Relaxed structures: LaNb2O6

Films of LaNb2O6 were cut with (010) or (110) faces. Each has the bulk's composition, and bare surfaces. Indices refer to the conventional cell of the ordered crystal (C2/m). The in-plane lattice was held at the bulk's, and all atoms relaxed.

The (010) surface of LaNb2O6 (C2/m), 8.1 Å film, relaxed in r2SCAN:
36
Lattice="9.262 -0.0249 0 -2.4605 6.8148 0 0 0 19.0764" pbc="T T F"
O 7.749 0.302 6.205
O 3.96 1.079 6.2
O 2.841 5.711 6.2
O -0.948 6.488 6.205
Nb 6.041 0.714 6.577
O 5.972 2.743 6.603
O 0.829 4.047 6.603
Nb 0.761 6.076 6.577
La 3.401 3.395 6.904
La 0 0 8.125
O 6.101 0.624 8.45
O -0.741 2.261 8.481
Nb 6.522 2.817 8.533
Nb 0.28 3.973 8.533
O 7.542 4.529 8.481
O 0.7 6.166 8.45
O 2.034 3.237 8.819
O 4.767 3.553 8.819
O 1.366 0.158 10.258
O 5.435 6.632 10.258
Nb 6.141 0.553 10.544
Nb 0.661 6.237 10.544
O 4.142 1.134 10.595
O 6.561 2.746 10.626
O 0.24 4.044 10.626
O 2.66 5.656 10.595
La 3.401 3.395 10.952
La 0 0 12.173
O 6.691 0.627 12.473
Nb 6.622 2.656 12.499
Nb 0.179 4.133 12.499
O 0.111 6.163 12.473
O -0.559 2.316 12.876
O 4.913 3.068 12.871
O 1.888 3.722 12.871
O 7.361 4.474 12.876

The (010) surface of LaNb2O6 (C2/m), 8.1 Å film, relaxed in PBEsol:
36
Lattice="9.1725 0 0 -2.4185 6.7871 0 0 0 19.0764" pbc="T T F"
O 7.685 0.353 6.217
O 3.909 1.087 6.225
O 2.845 5.7 6.225
O -0.931 6.434 6.217
Nb 5.971 0.747 6.599
O 5.884 2.777 6.613
O 0.87 4.01 6.613
Nb 0.783 6.04 6.599
La 3.377 3.394 6.929
La 0 0 8.113
O 6.038 0.652 8.472
O -0.718 2.251 8.47
Nb 6.464 2.829 8.53
Nb 0.29 3.958 8.53
O 7.472 4.536 8.47
O 0.716 6.136 8.472
O 2.037 3.23 8.844
O 4.717 3.558 8.844
O 1.34 0.164 10.232
O 5.414 6.623 10.232
Nb 6.086 0.564 10.546
Nb 0.668 6.223 10.546
O 4.095 1.143 10.606
O 6.512 2.742 10.604
O 0.242 4.045 10.604
O 2.659 5.644 10.606
La 3.377 3.394 10.963
La 0 0 12.148
O 6.666 0.616 12.463
Nb 6.578 2.647 12.477
Nb 0.176 4.14 12.477
O 0.088 6.171 12.463
O -0.532 2.307 12.851
O 4.865 3.041 12.86
O 1.889 3.746 12.86
O 7.286 4.48 12.851
